Relaxed structures: Tl2Ga2Se3Te

In Tl2Ga2Se3Te, one Tl atom in 8 (next to 3 Se and 1 Tl) was replaced by Zn or Hg. All runs used one cell of 32 atoms, in which the atoms and the lattice relaxed.

Zn substituting for Tl (next to 3 Se and 1 Tl) in Tl2Ga2Se3Te (P3m1), 1 in 8, relaxed in PBE+D3(BJ) (GPAW):
{"group": "P3m1", "cell": {"a": 7.858, "c": 16.754}, "sites": [["Ga", "1b", "1/3", "2/3", 0.4164], ["Ga", "1b", "1/3", "2/3", 0.5633], ["Ga", "3d", 0.3358, 0.1679, 0.5638], ["Ga", "3d", 0.3387, 0.1694, 0.4171], ["Se", "1a", 0, 0, 0.3534], ["Se", "1a", 0, 0, 0.6278], ["Se", "1c", "2/3", "1/3", 0.1797], ["Se", "3d", 0.0012, 0.5006, 0.631], ["Se", "3d", 0.1741, 0.3482, 0.1773], ["Se", "3d", 0.5, 0, 0.35], ["Te", "1c", "2/3", "1/3", 0.8092], ["Te", "3d", 0.1381, 0.2763, 0.822], ["Tl", "1a", 0, 0, 0.9816], ["Tl", "3d", 0.004, 0.502, 0.9155], ["Tl", "3d", 0.5045, 0.0091, 0.0879], ["Zn", "1a", 0, 0, 0.1746]]}

Hg substituting for Tl (next to 3 Se and 1 Tl) in Tl2Ga2Se3Te (P3m1), 1 in 8, spin-polarized, relaxed in PBE+D3(BJ) (GPAW):
{"group": "P3m1", "cell": {"a": 7.967, "c": 16.433}, "sites": [["Ga", "1b", "1/3", "2/3", 0.4191], ["Ga", "1b", "1/3", "2/3", 0.5691], ["Ga", "3d", 0.3337, 0.1668, 0.4195], ["Ga", "3d", 0.334, 0.167, 0.5691], ["Hg", "1a", 0, 0, 0.1034], ["Se", "1a", 0, 0, 0.3544], ["Se", "1a", 0, 0, 0.635], ["Se", "1c", "2/3", "1/3", 0.1766], ["Se", "3d", 0.0001, 0.5, 0.6357], ["Se", "3d", 0.1684, 0.3368, 0.1811], ["Se", "3d", 0.5002, 0.0005, 0.3542], ["Te", "1c", "2/3", "1/3", 0.8196], ["Te", "3d", 0.1623, 0.3246, 0.818], ["Tl", "1a", 0, 0, 0.9352], ["Tl", "3d", 0.005, 0.5025, 0.9227], ["Tl", "3d", 0.0053, 0.5026, 0.0956]]}
